Relaxed structures: PbTi3O7

In PbTi3O7, one Pb atom in 4 was replaced by Ge, In or Sb. All runs used one cell of 44 atoms, in which the atoms and the lattice relaxed.

Ge substituting for Pb in PbTi3O7 (P21/m), 1 in 4, relaxed in r2SCAN:
44
Lattice="0 -7.5626 0 6.5862 -3.7813 -0.0184 -1.5479 -3.7813 10.6476" pbc="T T T"
O 0.965 -6.346 0.6
O 0.965 -3.107 0.6
O 2.842 -8.508 0.765
O 3.069 -4.727 0.757
Ti 2.783 -6.598 1.112
Ti 2.783 -2.855 1.112
Ge -0.098 -4.727 1.244
Pb -0.23 -0.945 1.603
O 4.636 -10.481 1.855
O 4.636 -6.535 1.855
O 2.406 -6.647 3.034
O 2.406 -2.806 3.034
Ti 4.422 -10.382 3.641
Ti 4.422 -6.634 3.641
O -0.28 -6.68 3.966
O -0.28 -2.773 3.966
O 4.324 -8.508 4.083
O 4.287 -4.727 4.079
Ti 1.352 -6.619 4.613
Ti 1.352 -2.834 4.613
O 1.629 -8.508 5.113
O 1.598 -4.727 5.108
O 3.442 -10.398 5.542
O 3.442 -6.618 5.542
Ti 3.713 -12.289 5.991
Ti 3.699 -8.508 6.008
O 0.737 -10.402 6.574
O 0.737 -6.614 6.574
O 5.327 -12.289 6.693
O 5.332 -8.508 6.703
Ti 0.676 -8.508 6.975
Ti 0.658 -4.727 6.97
O 2.637 -12.289 7.64
O 2.639 -8.508 7.603
O 0.389 -8.508 8.768
O 0.357 -4.727 8.788
Pb 5.233 -14.178 9.002
Pb 5.233 -10.401 9.002
Ti 2.215 -12.289 9.549
Ti 2.241 -8.508 9.568
O 2.032 -10.409 9.876
O 2.032 -6.607 9.876
O 4.058 -8.508 10.026
O 4.025 -12.289 10.179

Ge substituting for Pb in PbTi3O7 (P21/m), 1 in 4, relaxed in PBEsol:
44
Lattice="0 -7.5406 0 6.566 -3.7703 0.0001 -1.5133 -3.7703 10.613" pbc="T T T"
O 0.962 -6.345 0.622
O 0.962 -3.08 0.622
O 2.832 -8.483 0.776
O 3.064 -4.713 0.776
Ti 2.779 -6.581 1.114
Ti 2.779 -2.845 1.114
Ge -0.136 -4.713 1.255
Pb -0.218 -0.943 1.593
O 4.638 -10.424 1.851
O 4.638 -6.542 1.851
O 2.417 -6.628 3.032
O 2.417 -2.797 3.032
Ti 4.42 -10.353 3.638
Ti 4.42 -6.614 3.638
O -0.259 -6.658 3.942
O -0.259 -2.767 3.942
O 4.331 -8.483 4.083
O 4.293 -4.713 4.074
Ti 1.369 -6.6 4.606
Ti 1.369 -2.826 4.606
O 1.645 -8.483 5.101
O 1.616 -4.713 5.098
O 3.442 -10.369 5.536
O 3.442 -6.597 5.536
Ti 3.713 -12.253 5.985
Ti 3.7 -8.483 6
O 0.746 -10.371 6.558
O 0.746 -6.596 6.558
O 5.327 -12.253 6.698
O 5.329 -8.483 6.706
Ti 0.694 -8.483 6.959
Ti 0.673 -4.713 6.953
O 2.644 -12.253 7.624
O 2.648 -8.483 7.591
O 0.41 -8.483 8.756
O 0.375 -4.713 8.77
Pb 5.251 -14.136 8.994
Pb 5.251 -10.371 8.994
Ti 2.225 -12.253 9.526
Ti 2.261 -8.483 9.549
O 2.047 -10.378 9.845
O 2.047 -6.589 9.845
O 4.077 -8.483 9.998
O 4.029 -12.253 10.144

In substituting for Pb in PbTi3O7 (P21/m), 1 in 4, spin-polarized, relaxed in r2SCAN:
44
Lattice="0 -7.5484 0 6.5744 -3.7742 0.0594 -1.42 -3.7742 10.6711" pbc="T T T"
O 2.722 -8.492 0.795
O 0.93 -6.314 0.791
O 0.93 -3.122 0.791
O 3.205 -4.718 0.924
Ti 2.749 -6.582 1.179
Ti 2.749 -2.853 1.179
In 6.114 -8.492 1.355
Pb 6.318 -4.718 1.607
O 4.762 -10.112 1.878
O 4.762 -6.872 1.878
O 2.546 -6.584 3.087
O 2.546 -2.851 3.087
Ti 4.519 -10.348 3.731
Ti 4.519 -6.636 3.731
O -0.139 -6.561 3.871
O -0.139 -2.874 3.871
O 4.46 -4.718 4.109
O 4.417 -8.492 4.184
Ti 1.447 -6.604 4.648
Ti 1.447 -2.831 4.648
O 1.684 -8.492 5.144
O 1.697 -4.718 5.149
O 3.551 -10.383 5.593
O 3.551 -6.601 5.593
Ti 3.783 -12.266 6.063
Ti 3.774 -8.492 6.09
O 0.783 -10.374 6.589
O 0.783 -6.61 6.589
O 5.373 -12.266 6.842
O 5.377 -8.492 6.823
Ti 0.752 -8.492 7.018
Ti 0.732 -4.718 6.967
O 2.675 -12.266 7.659
O 2.706 -8.492 7.682
O 0.473 -8.492 8.844
O 0.425 -4.718 8.802
Pb 5.339 -14.122 9.077
Pb 5.339 -10.41 9.077
Ti 2.211 -12.266 9.571
Ti 2.336 -8.492 9.635
O 4.046 -12.266 10.032
O 2.072 -10.379 9.96
O 2.072 -6.605 9.96
O 4.15 -8.492 10.088

In substituting for Pb in PbTi3O7 (P21/m), 1 in 4, spin-polarized, relaxed in r2SCAN+rVV10:
44
Lattice="0 -7.5397 0 6.5513 -3.7699 0.0587 -1.4157 -3.7699 10.6218" pbc="T T T"
O 2.711 -8.482 0.794
O 0.924 -6.31 0.782
O 0.924 -3.115 0.782
O 3.192 -4.712 0.927
Ti 2.744 -6.573 1.169
Ti 2.744 -2.851 1.169
In 6.103 -8.482 1.364
Pb 6.321 -4.712 1.611
O 4.745 -10.104 1.858
O 4.745 -6.86 1.858
O 2.533 -6.578 3.072
O 2.533 -2.847 3.072
Ti 4.5 -10.337 3.708
Ti 4.5 -6.627 3.708
O -0.141 -6.542 3.845
O -0.141 -2.883 3.845
O 4.446 -4.712 4.075
O 4.392 -8.482 4.15
Ti 1.441 -6.595 4.632
Ti 1.441 -2.829 4.632
O 1.675 -8.482 5.115
O 1.695 -4.712 5.124
O 3.536 -10.371 5.566
O 3.536 -6.593 5.566
Ti 3.762 -12.252 6.033
Ti 3.754 -8.482 6.055
O 0.784 -10.362 6.565
O 0.784 -6.602 6.565
O 5.358 -12.252 6.805
O 5.361 -8.482 6.782
Ti 0.724 -4.712 6.943
Ti 0.743 -8.482 6.993
O 2.671 -12.252 7.628
O 2.701 -8.482 7.652
O 0.463 -8.482 8.818
O 0.414 -4.712 8.773
Pb 5.306 -14.106 9.032
Pb 5.306 -10.398 9.032
Ti 2.205 -12.252 9.531
Ti 2.332 -8.482 9.591
O 2.069 -10.366 9.907
O 2.069 -6.598 9.907
O 4.036 -12.252 9.993
O 4.144 -8.482 10.056

Sb substituting for Pb in PbTi3O7 (P21/m), 1 in 4, relaxed in r2SCAN:
44
Lattice="0 -7.6013 0 6.5739 -3.8006 0.0169 -1.4881 -3.8006 10.6249" pbc="T T T"
O 0.946 -6.389 0.619
O 0.946 -3.113 0.619
O 2.781 -8.551 0.785
O 3.078 -4.751 0.818
Ti 2.852 -6.642 1.139
Ti 2.852 -2.859 1.139
Sb -0.128 -4.751 1.333
Pb -0.194 -0.95 1.568
O 4.684 -10.416 1.845
O 4.684 -6.687 1.845
O 2.438 -6.658 3.034
O 2.438 -2.844 3.034
Ti 4.447 -10.438 3.687
Ti 4.447 -6.665 3.687
O -0.242 -6.691 3.945
O -0.242 -2.81 3.945
O 4.337 -8.551 4.082
O 4.315 -4.751 4.055
Ti 1.387 -6.657 4.631
Ti 1.387 -2.845 4.631
O 1.645 -8.551 5.113
O 1.617 -4.751 5.118
O 3.489 -10.455 5.54
O 3.489 -6.648 5.54
Ti 3.727 -12.352 5.995
Ti 3.705 -8.551 6.01
O 0.78 -10.452 6.586
O 0.78 -6.651 6.586
O 5.346 -12.352 6.702
O 5.347 -8.551 6.714
Ti 0.661 -4.751 6.929
Ti 0.691 -8.551 6.971
O 2.679 -8.551 7.621
O 2.677 -12.352 7.661
O 0.418 -8.551 8.782
O 0.369 -4.751 8.787
Pb 5.25 -14.258 8.99
Pb 5.25 -10.446 8.99
Ti 2.175 -12.352 9.509
Ti 2.271 -8.551 9.557
O 2.079 -10.462 9.867
O 2.079 -6.64 9.867
O 4.105 -8.551 10.032
O 4.042 -12.352 10.212

Sb substituting for Pb in PbTi3O7 (P21/m), 1 in 4, relaxed in PBEsol:
44
Lattice="0 -7.5777 0 6.5512 -3.7889 0.0263 -1.4677 -3.7889 10.5743" pbc="T T T"
O 0.942 -6.386 0.638
O 0.942 -3.086 0.638
O 2.766 -8.525 0.787
O 3.073 -4.736 0.831
Ti 2.833 -6.621 1.13
Ti 2.833 -2.851 1.13
Sb -0.176 -4.736 1.362
Pb -0.181 -0.947 1.564
O 4.684 -10.35 1.829
O 4.684 -6.7 1.829
O 2.445 -6.632 3.026
O 2.445 -2.84 3.026
Ti 4.438 -10.406 3.669
Ti 4.438 -6.644 3.669
O -0.226 -6.662 3.908
O -0.226 -2.81 3.908
O 4.323 -4.736 4.034
O 4.34 -8.525 4.066
Ti 1.396 -6.636 4.613
Ti 1.396 -2.836 4.613
O 1.65 -8.525 5.089
O 1.627 -4.736 5.097
O 3.484 -10.422 5.518
O 3.484 -6.627 5.518
Ti 3.719 -12.314 5.973
Ti 3.699 -8.525 5.986
O 0.779 -10.419 6.559
O 0.779 -6.63 6.559
O 5.335 -12.314 6.69
O 5.335 -8.525 6.699
Ti 0.7 -8.525 6.944
Ti 0.67 -4.736 6.902
O 2.674 -12.314 7.624
O 2.675 -8.525 7.588
O 0.423 -8.525 8.754
O 0.374 -4.736 8.754
Pb 5.25 -14.208 8.959
Pb 5.25 -10.419 8.959
Ti 2.178 -12.314 9.471
Ti 2.278 -8.525 9.52
O 2.081 -10.429 9.818
O 2.081 -6.621 9.818
O 4.105 -8.525 9.985
O 4.037 -12.314 10.158

Sb substituting for Pb in PbTi3O7 (P21/m), 1 in 4, relaxed in r2SCAN+rVV10:
44
Lattice="0 -7.5923 0 6.5446 -3.7962 0.021 -1.4747 -3.7962 10.5757" pbc="T T T"
O 0.938 -6.386 0.612
O 0.938 -3.104 0.612
O 2.761 -8.541 0.785
O 3.065 -4.745 0.829
Ti 2.835 -6.634 1.129
Ti 2.835 -2.857 1.129
Sb -0.134 -4.745 1.344
Pb -0.17 -0.949 1.569
O 4.677 -10.389 1.825
O 4.677 -6.694 1.825
O 2.425 -6.65 3.017
O 2.425 -2.84 3.017
Ti 4.431 -10.426 3.664
Ti 4.431 -6.657 3.664
O -0.242 -6.684 3.934
O -0.242 -2.806 3.934
O 4.29 -4.745 4.021
O 4.313 -8.541 4.054
Ti 1.388 -6.649 4.618
Ti 1.388 -2.841 4.618
O 1.642 -8.541 5.09
O 1.616 -4.745 5.094
O 3.477 -10.442 5.517
O 3.477 -6.64 5.517
Ti 3.711 -12.338 5.964
Ti 3.691 -8.541 5.978
O 0.792 -10.44 6.57
O 0.792 -6.643 6.57
O 5.335 -12.338 6.663
O 5.333 -8.541 6.678
Ti 0.691 -8.541 6.949
Ti 0.663 -4.745 6.905
O 2.677 -12.338 7.629
O 2.679 -8.541 7.595
O 0.411 -8.541 8.757
O 0.363 -4.745 8.759
Pb 5.217 -14.239 8.948
Pb 5.217 -10.436 8.948
Ti 2.171 -12.338 9.473
Ti 2.271 -8.541 9.518
O 2.078 -10.448 9.814
O 2.078 -6.634 9.814
O 4.099 -8.541 10.001
O 4.028 -12.338 10.175
